Crystal record: RhCuPt3 (I4mm)

RhCuPt3 was built from NiCuAl3 (Imm2; itself made from Al by substitution) by replacing Ni by Ru, then replacing Ru by Rh, then replacing Al by Pt.

The geometry is from r2SCAN (VASP, 500 eV cutoff) under symmetry constraints. Single-point runs followed with the hybrid HSE06 (VASP) and RPA@r2SCAN (VASP). Values from PBEsol (Quantum ESPRESSO) follow a separate relaxation.

Computing times, on virtual CPUs of a shared AMD EPYC server
Method | k-points | One run
r2SCAN (VASP) | 11×11×11 | not given
r2SCAN (GPAW) | 11×11×11 | 13 min on 8 CPUs
PBEsol (Quantum ESPRESSO) | 11×11×11 | not given
LAK (VASP) | 11×11×11 | not given
HSE06 (VASP) | 10×10×10 | not given
RPA@r2SCAN (VASP) | n/a | not given
One run is the wall time to compute the 5-atom cell from scratch, at fixed geometry with those k-points, plus any analysis of its bands, orbitals and charges, which differs between methods. HSE06 (VASP) takes its exact exchange from every second k-point along each axis. The RPA's time for a cell covers about twenty starts of its program, on the primitive cell and several k-meshes, which count as one run.

The RPA's numerical error is about 5 meV per atom in a crystal with a clear gap and 15 in one without, or at times three times that, so it doesn't resolve smaller differences. HSE06 tends to make a metal's bands too wide and its moments too large, so a GGA is often nearer to measurement. The density of states is a broadened average over interpolated bands, and can be 20% or more from the value at the Fermi level itself.

Property | r2SCAN | HSE06 | PBEsol | RPA@r2SCAN
Formation energy (eV/atom) | −0.015 | n/a | 0.019 | −0.010
Volume per atom (Å³) | 14.54 | n/a | 14.22 | n/a
Density of states at E_F (states/eV per atom) | 0.68 | 0.40 | 0.72 | n/a

It has no band gap in r2SCAN, and the states at the Fermi level are mainly Pt d and Rh d. It has none in HSE06 either.

A sample of this composition has been made, with a cell that fits Fm-3m (Dai et al., 2018).

At 0 K, the machine-learned potential PET-OMat-S finds it unstable against strain.

The crystal is tetragonal (I4mm). Its primitive cell in fractional coordinates:
a, b, c = 3.286, 3.286, 7.124 Å; α, β, γ = 103.34°, 103.34°, 90°
Pt 0.602 0.602 0.2039
Pt 0.7968 0.7968 0.5935
Pt 0.4027 0.4027 0.8053
Rh 0.999 0.999 0.9981
Cu 0.1996 0.1996 0.3992